Relaxed structures: MgHgS2

In strained MgHgS2, one Hg atom in 7 was replaced by Al, Ga or Tl. All runs used one cell of 28 atoms, in which the atoms and the lattice normal to the strained plane relaxed.

MgHgS2 (R3m), under +1.5% of biaxial strain in the (0001) plane ({111} on the underlying cubic axes), relaxed in PBEsol (VASP):
{"group": "R3m", "cell": {"a": 4.158, "c": 19.502}, "sites": [["Hg", "3a", 0, 0, 0.0004], ["Mg", "3a", 0, 0, 0.5031], ["S", "3a", 0, 0, 0.3773], ["S", "3a", 0, 0, 0.8692]]}

MgHgS2 (R3m), under +1.5% of biaxial strain in the (0001) plane ({111} on the underlying cubic axes), relaxed in LDA (CP2K):
{"group": "R3m", "cell": {"a": 4.158, "c": 19.269}, "sites": [["Hg", "3a", 0, 0, 0.0014], ["Mg", "3a", 0, 0, 0.5033], ["S", "3a", 0, 0, 0.3759], ["S", "3a", 0, 0, 0.8695]]}

Al substituting for Hg in MgHgS2 (R3m), under +1.5% of biaxial strain in the (0001) plane ({111} on the underlying cubic axes), 1 in 7, relaxed in PBEsol (VASP):
{"group": "R3", "cell": {"a": 11.002, "c": 19.345}, "sites": [["Al", "3a", 0, 0, 0.9986], ["Hg", "9b", 0.0459, 0.2397, 0.6643], ["Hg", "9b", 0.1455, 0.7198, 0.0002], ["Mg", "3a", 0, 0, 0.4977], ["Mg", "9b", 0.05, 0.2402, 0.1616], ["Mg", "9b", 0.1474, 0.7138, 0.4989], ["S", "3a", 0, 0, 0.1175], ["S", "3a", 0, 0, 0.624], ["S", "9b", 0.0486, 0.2399, 0.7975], ["S", "9b", 0.052, 0.2364, 0.2878], ["S", "9b", 0.1383, 0.7097, 0.1331], ["S", "9b", 0.1621, 0.7096, 0.6273]]}

Al substituting for Hg in MgHgS2 (R3m), under +1.5% of biaxial strain in the (0001) plane ({111} on the underlying cubic axes), 1 in 7, relaxed in LDA (CP2K):
{"group": "R3", "cell": {"a": 11.002, "c": 19.121}, "sites": [["Al", "3a", 0, 0, 0.9988], ["Hg", "9b", 0.0464, 0.2395, 0.6637], ["Hg", "9b", 0.1452, 0.7206, 0.9988], ["Mg", "3a", 0, 0, 0.4967], ["Mg", "9b", 0.0507, 0.2402, 0.1618], ["Mg", "9b", 0.1473, 0.7149, 0.4985], ["S", "3a", 0, 0, 0.118], ["S", "3a", 0, 0, 0.6249], ["S", "9b", 0.0494, 0.2403, 0.7973], ["S", "9b", 0.0525, 0.2371, 0.2895], ["S", "9b", 0.1387, 0.7099, 0.1324], ["S", "9b", 0.1625, 0.7101, 0.6286]]}

Ga substituting for Hg in MgHgS2 (R3m), under +1.5% of biaxial strain in the (0001) plane ({111} on the underlying cubic axes), 1 in 7, relaxed in PBEsol (VASP):
{"group": "R3", "cell": {"a": 11.002, "c": 19.348}, "sites": [["Ga", "3a", 0, 0, 0.9982], ["Hg", "9b", 0.046, 0.2395, 0.6642], ["Hg", "9b", 0.1452, 0.719, 0.0002], ["Mg", "3a", 0, 0, 0.4977], ["Mg", "9b", 0.0496, 0.24, 0.1617], ["Mg", "9b", 0.1468, 0.7137, 0.4986], ["S", "3a", 0, 0, 0.1186], ["S", "3a", 0, 0, 0.624], ["S", "9b", 0.0483, 0.2395, 0.7975], ["S", "9b", 0.0512, 0.2364, 0.288], ["S", "9b", 0.1388, 0.7102, 0.133], ["S", "9b", 0.1595, 0.7101, 0.6272]]}

Ga substituting for Hg in MgHgS2 (R3m), under +1.5% of biaxial strain in the (0001) plane ({111} on the underlying cubic axes), 1 in 7, relaxed in LDA (CP2K):
{"group": "R3", "cell": {"a": 11.002, "c": 19.132}, "sites": [["Ga", "3a", 0, 0, 0.9988], ["Hg", "9b", 0.0463, 0.2388, 0.6634], ["Hg", "9b", 0.1445, 0.7196, 0.9987], ["Mg", "3a", 0, 0, 0.496], ["Mg", "9b", 0.0497, 0.2408, 0.1622], ["Mg", "9b", 0.147, 0.7148, 0.4985], ["S", "3a", 0, 0, 0.1197], ["S", "3a", 0, 0, 0.6242], ["S", "9b", 0.0489, 0.2393, 0.7971], ["S", "9b", 0.0515, 0.2369, 0.2898], ["S", "9b", 0.139, 0.7105, 0.1322], ["S", "9b", 0.1596, 0.7108, 0.6285]]}

Tl substituting for Hg in MgHgS2 (R3m), under +1.5% of biaxial strain in the (0001) plane ({111} on the underlying cubic axes), 1 in 7, relaxed in PBEsol (VASP):
{"group": "R3", "cell": {"a": 11.002, "c": 19.692}, "sites": [["Hg", "9b", 0.0436, 0.2345, 0.6678], ["Hg", "9b", 0.1451, 0.7135, 0.9999], ["Mg", "3a", 0, 0, 0.4975], ["Mg", "9b", 0.0473, 0.2395, 0.1652], ["Mg", "9b", 0.1408, 0.715, 0.4959], ["S", "3a", 0, 0, 0.1342], ["S", "3a", 0, 0, 0.6223], ["S", "9b", 0.0467, 0.2385, 0.2895], ["S", "9b", 0.0476, 0.2374, 0.7977], ["S", "9b", 0.134, 0.7175, 0.6207], ["S", "9b", 0.1448, 0.7161, 0.1297], ["Tl", "3a", 0, 0, 0.997]]}
